Triclinic AlIn5N2As3Sb from first principles

AlIn5N2As3Sb was derived from Al6P2As3Sb (Cm; itself made from AlAs by substitution) by replacing 83.3% of the Al by In in an ordered pattern, then replacing P by N.

Structure relaxed by r2SCAN in our DFT code. Relaxed separately: PBE (our DFT code) and the machine-learned potential PET-MAD-S 1.6.

Computing times, on virtual CPUs of a shared Intel Xeon (Granite Rapids) server
Method | k-points | One run
r2SCAN (our DFT code) | 5×5×5 | 3.6 min on 4 CPUs
r2SCAN (VASP) | 5×5×5 | not given
PBE (our DFT code) | 5×5×5 | 2.9 min on 2 CPUs
rSCAN (VASP) | 5×5×5 | not given
PET-MAD-S 1.6 | n/a | under 1 s on 1 CPU
One run is the wall time to compute the 12-atom cell from scratch, at fixed geometry with those k-points, plus any analysis of its bands, orbitals and charges, which differs between methods.

The density of states is a broadened average over interpolated bands, and can be 20% or more from the value at the Fermi level itself.

The crystal is triclinic (P1). Its primitive cell in fractional coordinates:
a, b, c = 6.595, 7.006, 6.997 Å; α, β, γ = 119.96°, 90.07°, 90.24°
In 0.0249 0.6164 0.9542
In 0.4504 0.648 0.6625
In 0.0246 0.3837 0.335
In 0.0485 0.0013 0.723
In 0.5176 0.9986 0.3109
Al 0.4286 0.3506 0.0148
N 0.1193 0.6608 0.6691
N 0.1454 0.3428 0.0106
As 0.6208 0.6263 0.9813
As 0.6214 0.3496 0.3072
As 0.1187 0.0011 0.3325
Sb 0.6238 0.0208 0.6988

At 0 K, PET-MAD-S 1.6 finds no imaginary vibration at the zone centre.

Property | Method and value
Formation energy (eV/atom) | r2SCAN gives −0.193, PBE gives −0.041, PET-MAD-S 1.6 gives −0.194
Volume per atom (Å³) | r2SCAN gives 23.34, PBE gives 24.12, PET-MAD-S 1.6 gives 23.30
Bulk modulus (GPa) | PET-MAD-S 1.6 gives 71
Density of states within 0.4 eV of E_F (states/eV per atom) | r2SCAN gives 0.08, PBE gives 0.11

It has no band gap in r2SCAN.